Relaxed structures: GaAl2N3

The amount of C in GaAl2N3 was varied, by putting it in place of one N atom (next to 1 Al and 3 Ga) in cells of 48 and 12 atoms. In each cell the atoms and the lattice relaxed.

C substituting for N (next to 1 Al and 3 Ga) in GaAl2N3 (P63mc), 4.17% C, relaxed in PBE (Quantum ESPRESSO):
{"group": "P3m1", "cell": {"a": 6.318, "c": 15.405}, "sites": [["Al", "1a", 0, 0, 0.0057], ["Al", "1a", 0, 0, 0.6645], ["Al", "1c", "2/3", "1/3", 0.1656], ["Al", "1c", "2/3", "1/3", 0.5007], ["Al", "3d", 0.001, 0.5005, 0.0026], ["Al", "3d", 0.1665, 0.333, 0.5012], ["Al", "3d", 0.1672, 0.3345, 0.1664], ["Al", "3d", 0.5001, 0.0003, 0.6633], ["C", "1a", 0, 0, 0.8782], ["Ga", "1a", 0, 0, 0.3329], ["Ga", "1c", "2/3", "1/3", 0.8321], ["Ga", "3d", 0.1666, 0.3333, 0.83], ["Ga", "3d", 0.5001, 0.0002, 0.3332], ["N", "1a", 0, 0, 0.2038], ["N", "1a", 0, 0, 0.5402], ["N", "1c", "2/3", "1/3", 0.0406], ["N", "1c", "2/3", "1/3", 0.3771], ["N", "1c", "2/3", "1/3", 0.7029], ["N", "3d", 0.0006, 0.5003, 0.877], ["N", "3d", 0.1666, 0.3332, 0.3772], ["N", "3d", 0.1678, 0.3356, 0.7011], ["N", "3d", 0.168, 0.336, 0.0427], ["N", "3d", 0.5003, 0.0006, 0.5394], ["N", "3d", 0.5003, 0.0006, 0.2044]]}
